Crystal record: Hf10ZrTiSn4Ge2 (Imm2)

Hf10ZrTiSn4Ge2 was derived from Hf6Sn2Ge (P-62m) by replacing 16.7% of the Hf by Zr in an ordered pattern, then replacing 50% of the Zr by Ti in an ordered pattern.

Method
VASP relaxed the cell in r2SCAN, with PBE PAW potentials (Ti_sv, Ge_d, Zr_sv, Sn_d, Hf_pv), a 500 eV cutoff, Gaussian smearing of 0.1 eV. A copy was also relaxed with PBEsol (GPAW) and the machine-learned potential SevenNet-0.

Computing times, on virtual CPUs of a shared Intel Xeon server
Method | k-points | One run
r2SCAN (VASP) | 5×5×5 | not given
PBEsol (GPAW) | 5×5×5 | 5.9 min on 8 CPUs
SevenNet-0 | n/a | under 1 s on 1 CPU
One run is the wall time to compute the 18-atom cell from scratch, at fixed geometry with those k-points, plus any analysis of its bands, orbitals and charges, which differs between methods.

The density of states is a broadened average over interpolated bands, and can be 20% or more from the value at the Fermi level itself.

Structure
data_Hf10ZrTiSn4Ge2
_symmetry_space_group_name_H-M 'Imm2'
_symmetry_Int_Tables_number 44
_cell_length_a 7.595
_cell_length_b 13.08
_cell_length_c 7.561
_cell_angle_alpha 90
_cell_angle_beta 90
_cell_angle_gamma 90
loop_
_atom_site_label
_atom_site_fract_x
_atom_site_fract_y
_atom_site_fract_z
Ge1 0.2462 0 0.9947
Sn1 0 0.3324 0.9985
Sn2 0 0.1637 0.5055
Ti1 0 0 0.757
Zr1 0 0.5 0.2506
Hf1 0 0.3767 0.6223
Hf2 0 0.1237 0.1256
Hf3 0.2491 0 0.3934
Hf4 0.2501 0.3029 0.3031

Properties
Formation energy (eV/atom): r2SCAN gives −0.525, PBEsol gives −0.539, SevenNet-0 gives −0.470
Volume per atom (Å³): r2SCAN gives 20.86, PBEsol gives 20.48, SevenNet-0 gives 21.26
Density of states within 0.4 eV of E_F (states/eV per atom): r2SCAN gives 0.44, PBEsol gives 0.51

It has no band gap in r2SCAN, and the states at the Fermi level are mainly Hf d. VdW-DF2 in the program VASP disagrees on the formation energy, giving −0.245 eV/atom.

Stability
At 0 K, SevenNet-0 finds a vibration that is very soft or unstable. Its r2SCAN energy of mixing from Hf5ZrSn2Ge and Hf5TiSn2Ge in the Amm2 structure is +3 meV/atom.